Relaxed structures: Ag3In

Superlattices of Ag3In and Cu3In were built with (111) interfaces. Each has n planes of Ag and then n of Cu, and n was varied. Each stands free: its atoms and lattice relaxed, so the two kinds of layer share one in-plane lattice. The two pure crystals are given unstrained, in the same structure.

Ag3In (Pm-3m), relaxed in SG4 (VASP):
{"group": "Pm-3m", "cell": {"a": 4.139}, "sites": [["Ag", "3c", 0, 0.5, 0.5], ["In", "1a", 0, 0, 0]]}

Cu3Ag3In2 (R-3m), 1 + 1 superlattice, relaxed in PBEsol (VASP):
{"group": "R-3m", "cell": {"a": 5.679, "c": 13.6}, "sites": [["Ag", "9d", 0, 0.5, 0.5], ["Cu", "9e", 0, 0.5, 0], ["In", "3a", 0, 0, 0], ["In", "3b", 0, 0, 0.5]]}

Cu3Ag3In2 (R-3m), 1 + 1 superlattice, relaxed in SG4 (VASP):
{"group": "R-3m", "cell": {"a": 5.678, "c": 13.617}, "sites": [["Ag", "9d", 0, 0.5, 0.5], ["Cu", "9e", 0, 0.5, 0], ["In", "3a", 0, 0, 0], ["In", "3b", 0, 0, 0.5]]}

Cu3Ag3In2 (R-3m), 2 + 2 superlattice, relaxed in r2SCAN (VASP):
{"group": "R-3m", "cell": {"a": 5.74, "c": 27.359}, "sites": [["Ag", "18h", 0.0023, 0.5012, 0.8797], ["Cu", "18h", 0.0281, 0.514, 0.628], ["In", "6c", 0, 0, 0.1228], ["In", "6c", 0, 0, 0.3674]]}

Cu3Ag3In2 (R-3m), 2 + 2 superlattice, relaxed in PBEsol (VASP):
{"group": "R-3m", "cell": {"a": 5.683, "c": 27.155}, "sites": [["Ag", "18h", 0.0022, 0.5011, 0.3793], ["Cu", "18h", 0.0245, 0.5122, 0.1279], ["In", "6c", 0, 0, 0.1319], ["In", "6c", 0, 0, 0.3772]]}

Cu3Ag3In2 (R-3m), 2 + 2 superlattice, relaxed in SG4 (VASP):
{"group": "R-3m", "cell": {"a": 5.68, "c": 27.191}, "sites": [["Ag", "18h", 0.0022, 0.5011, 0.8791], ["Cu", "18h", 0.0225, 0.5113, 0.6278], ["In", "6c", 0, 0, 0.1226], ["In", "6c", 0, 0, 0.3684]]}

Cu3In (Pm-3m), relaxed in r2SCAN (VASP):
{"group": "Pm-3m", "cell": {"a": 3.813}, "sites": [["Cu", "3c", 0, 0.5, 0.5], ["In", "1a", 0, 0, 0]]}

Cu3In (Pm-3m), relaxed in SG4 (VASP):
{"group": "Pm-3m", "cell": {"a": 3.796}, "sites": [["Cu", "3c", 0, 0.5, 0.5], ["In", "1a", 0, 0, 0]]}
